Relaxed structures: TiNbO4

In TiNbO4, every Ti atom was replaced by Al, Sc or La. Each began in the structure of TiNbO4, and the atoms and the lattice relaxed within its symmetry.

AlNbO4 (P-4m2), held on the lattice of TiNbO4, relaxed in PBEsol (Quantum ESPRESSO):
{"group": "P-4m2", "cell": {"a": 3.449, "c": 5.074}, "sites": [["Al", "1a", 0, 0, 0], ["Nb", "1c", 0.5, 0.5, 0.5], ["O", "2g", 0, 0.5, 0.333], ["O", "2g", 0, 0.5, 0.8303]]}
